Relaxed structures: YNi2B2C

In YNi2B2C, every C atom was replaced by Si or Ge. Each began in the structure of YNi2B2C, and the atoms and the lattice relaxed within its symmetry.

YNi2B2C (I4/mmm), relaxed in PBEsol (VASP):
{"group": "I4/mmm", "cell": {"a": 3.506, "c": 10.304}, "sites": [["B", "4e", 0, 0, 0.145], ["C", "2a", 0, 0, 0], ["Ni", "4d", 0, 0.5, 0.25], ["Y", "2b", 0, 0, 0.5]]}
